Relaxed structures: ZnS

A uniaxial stress strained ZnS along [1-100]. Positive strain is tensile. The atoms and the rest of the lattice relaxed, so that the only stress is the imposed one.

ZnS (R3m), relaxed in LDA (SIESTA):
{"group": "R3m", "cell": {"a": 3.772, "c": 46.354}, "sites": [["S", "3a", 0, 0, 0.05], ["S", "3a", 0, 0, 0.1833], ["S", "3a", 0, 0, 0.3166], ["S", "3a", 0, 0, 0.45], ["S", "3a", 0, 0, 0.5834], ["Zn", "3a", 0, 0, 0.1334], ["Zn", "3a", 0, 0, 0.2666], ["Zn", "3a", 0, 0, 0.4], ["Zn", "3a", 0, 0, 0.5334], ["Zn", "3a", 0, 0, 0]]}

ZnS (R3m), -1.5% uniaxial strain along [1-100], relaxed in r2SCAN (our DFT code):
{"group": "Cm", "cell": {"a": 6.495, "b": 3.831, "c": 15.795, "beta": 97.99}, "sites": [["S", "2a", 0.0475, 0.5, 0.6504], ["S", "2a", 0.1829, 0.5, 0.0506], ["S", "2a", 0.3192, 0.5, 0.4503], ["S", "2a", 0.4124, 0, 0.2502], ["S", "2a", 0.4544, 0.5, 0.8505], ["Zn", "2a", 0.002, 0, 0.9998], ["Zn", "2a", 0.101, 0.5, 0.7997], ["Zn", "2a", 0.2316, 0.5, 0.1996], ["Zn", "2a", 0.3666, 0.5, 0.5996], ["Zn", "2a", 0.4658, 0, 0.3995]]}

ZnS (R3m), -1.5% uniaxial strain along [1-100], relaxed in PBEsol (our DFT code):
{"group": "Cm", "cell": {"a": 6.455, "b": 3.807, "c": 15.701, "beta": 97.98}, "sites": [["S", "2a", 0.0474, 0.5, 0.6504], ["S", "2a", 0.1828, 0.5, 0.0506], ["S", "2a", 0.3193, 0.5, 0.4503], ["S", "2a", 0.4124, 0, 0.2502], ["S", "2a", 0.4545, 0.5, 0.8505], ["Zn", "2a", 0.002, 0, 0.9998], ["Zn", "2a", 0.101, 0.5, 0.7997], ["Zn", "2a", 0.2316, 0.5, 0.1996], ["Zn", "2a", 0.3666, 0.5, 0.5996], ["Zn", "2a", 0.4658, 0, 0.3994]]}

ZnS (R3m), -1.5% uniaxial strain along [1-100], relaxed in LDA (SIESTA):
{"group": "Cm", "cell": {"a": 6.436, "b": 3.796, "c": 15.647, "beta": 97.98}, "sites": [["S", "2a", 0.0473, 0.5, 0.6504], ["S", "2a", 0.1826, 0.5, 0.0506], ["S", "2a", 0.3193, 0.5, 0.4503], ["S", "2a", 0.4125, 0, 0.2502], ["S", "2a", 0.4545, 0.5, 0.8504], ["Zn", "2a", 0.0018, 0, 0.9998], ["Zn", "2a", 0.1011, 0.5, 0.7997], ["Zn", "2a", 0.2319, 0.5, 0.1998], ["Zn", "2a", 0.3665, 0.5, 0.5996], ["Zn", "2a", 0.4658, 0, 0.3995]]}

ZnS (R3m), -3% uniaxial strain along [1-100], relaxed in r2SCAN (our DFT code):
{"group": "Cm", "cell": {"a": 6.396, "b": 3.856, "c": 15.83, "beta": 97.97}, "sites": [["S", "2a", 0.0448, 0.5, 0.6507], ["S", "2a", 0.1823, 0.5, 0.0508], ["S", "2a", 0.322, 0.5, 0.4506], ["S", "2a", 0.4078, 0, 0.2504], ["S", "2a", 0.4591, 0.5, 0.8508], ["Zn", "2a", 0.0042, 0, 0.9996], ["Zn", "2a", 0.1021, 0.5, 0.7994], ["Zn", "2a", 0.2298, 0.5, 0.1994], ["Zn", "2a", 0.3666, 0.5, 0.5993], ["Zn", "2a", 0.4649, 0, 0.3992]]}

ZnS (R3m), -3% uniaxial strain along [1-100], relaxed in PBEsol (our DFT code):
{"group": "Cm", "cell": {"a": 6.356, "b": 3.833, "c": 15.738, "beta": 97.97}, "sites": [["S", "2a", 0.0445, 0.5, 0.6507], ["S", "2a", 0.1821, 0.5, 0.0509], ["S", "2a", 0.3222, 0.5, 0.4506], ["S", "2a", 0.4077, 0, 0.2505], ["S", "2a", 0.4593, 0.5, 0.8508], ["Zn", "2a", 0.0041, 0, 0.9995], ["Zn", "2a", 0.1021, 0.5, 0.7994], ["Zn", "2a", 0.2298, 0.5, 0.1993], ["Zn", "2a", 0.3664, 0.5, 0.5993], ["Zn", "2a", 0.4651, 0, 0.3992]]}

ZnS (R3m), -3% uniaxial strain along [1-100], relaxed in LDA (SIESTA):
{"group": "Cm", "cell": {"a": 6.338, "b": 3.821, "c": 15.686, "beta": 97.95}, "sites": [["S", "2a", 0.0444, 0.5, 0.6507], ["S", "2a", 0.1815, 0.5, 0.0509], ["S", "2a", 0.3225, 0.5, 0.4506], ["S", "2a", 0.4078, 0, 0.2505], ["S", "2a", 0.4594, 0.5, 0.8507], ["Zn", "2a", 0.0035, 0, 0.9995], ["Zn", "2a", 0.1022, 0.5, 0.7994], ["Zn", "2a", 0.2301, 0.5, 0.1994], ["Zn", "2a", 0.3665, 0.5, 0.5993], ["Zn", "2a", 0.4653, 0, 0.3992]]}

ZnS (R3m), -4.5% uniaxial strain along [1-100], relaxed in r2SCAN (our DFT code):
{"group": "Cm", "cell": {"a": 6.297, "b": 3.884, "c": 15.861, "beta": 97.97}, "sites": [["S", "2a", 0.0417, 0.5, 0.6509], ["S", "2a", 0.1816, 0.5, 0.0511], ["S", "2a", 0.3251, 0.5, 0.4508], ["S", "2a", 0.4027, 0, 0.2507], ["S", "2a", 0.4643, 0.5, 0.851], ["Zn", "2a", 0.0065, 0, 0.9993], ["Zn", "2a", 0.1033, 0.5, 0.7992], ["Zn", "2a", 0.2277, 0.5, 0.1991], ["Zn", "2a", 0.3665, 0.5, 0.5991], ["Zn", "2a", 0.4641, 0, 0.399]]}

ZnS (R3m), -4.5% uniaxial strain along [1-100], relaxed in PBEsol (our DFT code):
{"group": "Cm", "cell": {"a": 6.258, "b": 3.86, "c": 15.771, "beta": 97.97}, "sites": [["S", "2a", 0.0414, 0.5, 0.651], ["S", "2a", 0.1813, 0.5, 0.0511], ["S", "2a", 0.3254, 0.5, 0.4509], ["S", "2a", 0.4026, 0, 0.2508], ["S", "2a", 0.4646, 0.5, 0.8511], ["Zn", "2a", 0.0063, 0, 0.9993], ["Zn", "2a", 0.1034, 0.5, 0.7991], ["Zn", "2a", 0.2278, 0.5, 0.1991], ["Zn", "2a", 0.3664, 0.5, 0.599], ["Zn", "2a", 0.4642, 0, 0.3989]]}

ZnS (R3m), -4.5% uniaxial strain along [1-100], relaxed in LDA (SIESTA):
{"group": "Cm", "cell": {"a": 6.24, "b": 3.848, "c": 15.721, "beta": 97.93}, "sites": [["S", "2a", 0.0411, 0.5, 0.6509], ["S", "2a", 0.1801, 0.5, 0.0511], ["S", "2a", 0.3261, 0.5, 0.4509], ["S", "2a", 0.403, 0, 0.2508], ["S", "2a", 0.4647, 0.5, 0.851], ["Zn", "2a", 0.0053, 0, 0.9992], ["Zn", "2a", 0.1035, 0.5, 0.7991], ["Zn", "2a", 0.2285, 0.5, 0.1992], ["Zn", "2a", 0.3663, 0.5, 0.599], ["Zn", "2a", 0.4648, 0, 0.399]]}

ZnS (R3m), -4.5% uniaxial strain along [1-100], other dimensions held, relaxed in r2SCAN (our DFT code):
{"group": "Cm", "cell": {"a": 6.297, "b": 3.807, "c": 15.743, "beta": 97.66}, "sites": [["S", "2a", 0.0399, 0, 0.1488], ["S", "2a", 0.0935, 0.5, 0.7491], ["S", "2a", 0.1774, 0, 0.549], ["S", "2a", 0.318, 0, 0.9487], ["S", "2a", 0.4561, 0, 0.3489], ["Zn", "2a", 0.0352, 0.5, 0.6012], ["Zn", "2a", 0.1333, 0, 0.4011], ["Zn", "2a", 0.2705, 0, 0.8011], ["Zn", "2a", 0.3976, 0, 0.201], ["Zn", "2a", 0.4952, 0.5, 0.0009]]}

ZnS (R3m), -4.5% uniaxial strain along [1-100], other dimensions held, relaxed in PBEsol (our DFT code):
{"group": "Cm", "cell": {"a": 6.258, "b": 3.783, "c": 15.647, "beta": 97.66}, "sites": [["S", "2a", 0.0396, 0, 0.1488], ["S", "2a", 0.0935, 0.5, 0.7491], ["S", "2a", 0.1771, 0, 0.549], ["S", "2a", 0.3182, 0, 0.9487], ["S", "2a", 0.4564, 0, 0.3488], ["Zn", "2a", 0.035, 0.5, 0.6012], ["Zn", "2a", 0.1335, 0, 0.4011], ["Zn", "2a", 0.2705, 0, 0.8011], ["Zn", "2a", 0.3975, 0, 0.2011], ["Zn", "2a", 0.4953, 0.5, 0.0009]]}

ZnS (R3m), -4.5% uniaxial strain along [1-100], other dimensions held, relaxed in LDA (SIESTA):
{"group": "Cm", "cell": {"a": 6.24, "b": 3.772, "c": 15.591, "beta": 97.67}, "sites": [["S", "2a", 0.0392, 0, 0.1489], ["S", "2a", 0.0933, 0.5, 0.749], ["S", "2a", 0.1765, 0, 0.549], ["S", "2a", 0.3192, 0, 0.9487], ["S", "2a", 0.4568, 0, 0.3489], ["Zn", "2a", 0.0345, 0.5, 0.6012], ["Zn", "2a", 0.1338, 0, 0.4011], ["Zn", "2a", 0.2701, 0, 0.801], ["Zn", "2a", 0.3971, 0, 0.2011], ["Zn", "2a", 0.4962, 0.5, 0.001]]}
